Relaxed structures: CuFeBr2I2

In CuFeBr2I2, one I atom in 8 (site 1 of 2) was replaced by S, Se or Te. All runs used one cell of 24 atoms, in which the atoms and the lattice relaxed.

S substituting for I (site 1 of 2) in CuFeBr2I2 (P1), 1 in 8, spin-polarized, relaxed in HSE06:
24
Lattice="6.3027 6.2756 0.0372 6.2935 -6.2237 -0.0161 -0.2367 5.9076 -10.9455" pbc="T T T"
Cu 5.947 0.015 -10.553
Br 4.804 4.213 -9.68
Br 11.021 4.367 -9.655
I 7.514 7.619 -9.56
S 7.273 1.288 -9.476
Fe 6.075 2.738 -8.319
Fe 6.073 9.23 -8.205
Br 4.569 1.602 -6.873
I 7.611 4.298 -6.937
I 1.367 4.467 -6.939
Br 4.668 7.958 -6.816
Cu 3.058 3.034 -5.525
Cu 9.332 3.054 -5.462
I 4.445 -1.57 -4.071
Br 8.058 1.395 -4.089
Br 1.722 1.452 -4.138
I 4.528 4.667 -4.116
Fe 2.965 0.026 -2.71
Fe 9.338 -0.033 -2.723
Br 7.916 -1.305 -1.345
I 4.57 1.474 -1.327
I 10.915 1.491 -1.347
Br 7.813 5.117 -1.278
Cu 6.283 0.042 0.007

S substituting for I (site 1 of 2) in CuFeBr2I2 (P1), 1 in 8, spin-polarized, relaxed in PBEsol:
24
Lattice="5.8271 5.8081 0.0412 5.7915 -5.7328 -0.0562 -0.1727 5.4123 -10.8085" pbc="T T T"
Cu 5.661 -0.12 -10.574
Br 4.363 3.839 -9.592
Br 10.035 4.012 -9.564
I 7.114 6.994 -9.46
S 6.903 0.986 -9.231
Fe 5.675 2.405 -8.261
Fe 5.641 8.513 -8.091
I 7.067 4.062 -6.896
I 1.339 4.343 -6.948
Br 4.151 1.354 -6.808
Br 4.389 7.191 -6.638
Cu 2.824 2.827 -5.475
Cu 8.658 2.793 -5.4
I 4.249 -1.412 -4.07
Br 1.42 1.419 -4.13
Br 7.264 1.369 -4.069
I 4.332 4.335 -4.102
Fe 8.618 0.026 -2.712
Fe 2.713 0.057 -2.701
Br 7.259 -1.33 -1.37
I 10.099 1.54 -1.325
Br 7.176 4.592 -1.257
I 4.164 1.522 -1.243
Cu 5.81 0.033 -0.021

S substituting for I (site 1 of 2) in CuFeBr2I2 (P1), 1 in 8, spin-polarized, relaxed in r2SCAN:
24
Lattice="5.9859 5.9604 0.031 5.9856 -5.9196 -0.0166 -0.2231 5.6203 -11.0141" pbc="T T T"
Cu 5.772 -0.025 -10.706
Br 4.482 4.03 -9.708
Br 10.364 4.191 -9.692
I 7.231 7.243 -9.643
S 7.061 1.149 -9.484
Fe 5.818 2.553 -8.391
Fe 5.752 8.786 -8.255
I 7.271 4.178 -6.981
I 1.341 4.393 -7.009
Br 4.308 1.426 -6.926
Br 4.427 7.452 -6.836
Cu 2.895 2.879 -5.582
Cu 8.881 2.865 -5.49
Br 1.516 1.418 -4.187
I 4.382 4.436 -4.168
I 4.333 -1.479 -4.119
Br 7.531 1.382 -4.101
Fe 2.798 0.032 -2.736
Fe 8.858 -0.021 -2.737
Br 7.471 -1.353 -1.359
I 4.312 1.501 -1.287
I 10.399 1.503 -1.348
Br 7.38 4.74 -1.294
Cu 5.971 0.021 0.002

Se substituting for I (site 1 of 2) in CuFeBr2I2 (P1), 1 in 8, spin-polarized, relaxed in HSE06:
24
Lattice="6.2894 6.274 0.0408 6.2504 -6.1928 -0.0399 -0.2023 5.8657 -10.9846" pbc="T T T"
Cu 5.978 -0.079 -10.701
Br 4.837 4.14 -9.76
Br 10.971 4.332 -9.711
I 7.509 7.584 -9.59
Se 7.413 1.146 -9.427
Fe 6.078 2.725 -8.312
Fe 6.065 9.195 -8.235
I 7.592 4.326 -6.959
I 1.375 4.483 -7.015
Br 4.55 1.606 -6.884
Br 4.698 7.94 -6.792
Cu 3.043 3.058 -5.545
Cu 9.309 3.077 -5.48
Br 1.701 1.471 -4.169
I 4.442 -1.536 -4.108
Br 8.009 1.434 -4.124
I 4.517 4.676 -4.132
Fe 9.297 0.016 -2.752
Fe 2.938 0.034 -2.747
Br 7.872 -1.269 -1.383
I 10.865 1.52 -1.369
I 4.505 1.476 -1.313
Br 7.771 5.081 -1.344
Cu 6.253 0.061 -0.003

Se substituting for I (site 1 of 2) in CuFeBr2I2 (P1), 1 in 8, spin-polarized, relaxed in PBEsol:
24
Lattice="5.8127 5.8231 0.0413 5.7725 -5.7436 -0.0633 -0.1636 5.4181 -10.8267" pbc="T T T"
Cu 5.648 -0.177 -10.643
Br 4.362 3.831 -9.624
Br 9.997 4.011 -9.587
I 7.094 7.01 -9.483
Se 7.046 0.938 -9.229
Fe 5.68 2.449 -8.245
Fe 5.617 8.519 -8.108
I 1.331 4.339 -6.966
I 7.047 4.115 -6.88
Br 4.157 1.351 -6.823
Br 4.369 7.211 -6.637
Cu 2.838 2.823 -5.485
Cu 8.637 2.818 -5.402
Br 1.411 1.424 -4.156
I 4.253 -1.407 -4.077
Br 7.238 1.388 -4.081
I 4.313 4.348 -4.102
Fe 2.692 0.049 -2.725
Fe 8.59 0.044 -2.722
Br 7.222 -1.31 -1.386
I 10.074 1.547 -1.328
Br 7.141 4.571 -1.307
I 4.096 1.519 -1.222
Cu 5.78 0.047 -0.026

Se substituting for I (site 1 of 2) in CuFeBr2I2 (P1), 1 in 8, spin-polarized, relaxed in r2SCAN:
24
Lattice="5.9729 5.9711 0.0339 5.9682 -5.9264 -0.0302 -0.2105 5.6135 -11.0459" pbc="T T T"
Cu 5.775 -0.101 -10.806
Br 4.481 4.02 -9.751
Br 10.333 4.168 -9.733
I 7.217 7.242 -9.672
Se 7.184 1.095 -9.496
Fe 5.807 2.586 -8.384
Fe 5.735 8.779 -8.279
I 7.25 4.211 -6.978
I 1.336 4.39 -7.042
Br 4.3 1.433 -6.941
Br 4.42 7.461 -6.833
Cu 2.89 2.885 -5.591
Cu 8.863 2.878 -5.504
Br 1.507 1.42 -4.208
I 4.364 4.448 -4.174
I 4.334 -1.479 -4.143
Br 7.506 1.392 -4.124
Fe 2.787 0.023 -2.765
Fe 8.834 -0.005 -2.752
Br 7.447 -1.34 -1.375
I 10.373 1.509 -1.358
I 4.287 1.495 -1.301
Br 7.358 4.719 -1.336
Cu 5.954 0.03 -0.005

Te substituting for I (site 1 of 2) in CuFeBr2I2 (P1), 1 in 8, spin-polarized, relaxed in HSE06:
24
Lattice="6.2789 6.3056 0.0534 6.222 -6.2073 -0.0743 -0.171 5.8417 -11.0229" pbc="T T T"
Cu 6.056 5.922 -11.03
Cu 6.045 -0.235 -10.902
Br 4.856 4.114 -9.818
Br 10.947 4.279 -9.788
I 7.501 7.571 -9.617
Te 7.587 1.04 -9.427
Fe 6.081 2.773 -8.288
Fe 6.05 9.181 -8.263
I 1.363 4.474 -7.071
Br 4.546 1.625 -6.891
I 7.584 4.389 -6.949
Br 4.714 7.963 -6.76
Cu 3.045 3.071 -5.55
Cu 9.301 3.107 -5.496
Br 1.689 1.47 -4.205
Br 7.978 1.468 -4.158
I 4.453 -1.536 -4.144
I 4.488 4.705 -4.137
Fe 2.926 0.017 -2.797
Fe 9.26 0.047 -2.78
Br 7.825 -1.24 -1.417
I 10.83 1.52 -1.384
Br 7.745 5.048 -1.422
I 4.452 1.467 -1.324

Te substituting for I (site 1 of 2) in CuFeBr2I2 (P1), 1 in 8, spin-polarized, relaxed in PBEsol:
24
Lattice="5.7882 5.8467 0.0516 5.7432 -5.7631 -0.0767 -0.1565 5.4173 -10.8859" pbc="T T T"
Cu 5.63 -0.303 -10.802
Br 4.337 3.841 -9.681
Br 9.933 3.988 -9.648
I 7.062 7.02 -9.536
Te 7.176 0.903 -9.302
Fe 5.663 2.543 -8.232
Fe 5.578 8.509 -8.151
I 1.298 4.315 -6.995
Br 4.162 1.364 -6.851
I 7.028 4.193 -6.868
Br 4.343 7.229 -6.64
Cu 2.843 2.82 -5.5
Cu 8.607 2.845 -5.417
Br 1.399 1.416 -4.197
I 4.265 -1.415 -4.105
Br 7.201 1.408 -4.107
I 4.28 4.36 -4.099
Fe 2.672 0.025 -2.777
Fe 8.542 0.06 -2.739
Br 7.164 -1.286 -1.398
Br 7.106 4.522 -1.38
I 10.033 1.544 -1.335
I 4.014 1.508 -1.217
Cu 5.735 0.07 -0.025

Te substituting for I (site 1 of 2) in CuFeBr2I2 (P1), 1 in 8, spin-polarized, relaxed in r2SCAN:
24
Lattice="5.9599 6.0053 0.0496 5.9602 -5.9658 -0.0619 -0.1964 5.6047 -11.0915" pbc="T T T"
Cu 5.799 -0.263 -10.987
Br 4.479 4.02 -9.805
Br 10.318 4.108 -9.805
I 7.204 7.241 -9.705
Te 7.326 1.024 -9.545
Fe 5.791 2.653 -8.363
Fe 5.717 8.771 -8.305
I 1.314 4.373 -7.082
Br 4.296 1.453 -6.952
I 7.242 4.266 -6.965
Br 4.42 7.493 -6.805
Cu 2.887 2.895 -5.594
Cu 8.854 2.891 -5.523
I 4.347 -1.503 -4.183
Br 1.502 1.412 -4.236
Br 7.489 1.393 -4.161
I 4.333 4.472 -4.173
Fe 2.787 -0.004 -2.818
Fe 8.813 0 -2.778
Br 7.424 -1.333 -1.393
I 10.356 1.492 -1.375
Br 7.346 4.689 -1.399
I 4.274 1.477 -1.343
Cu 5.944 0.04 -0.012
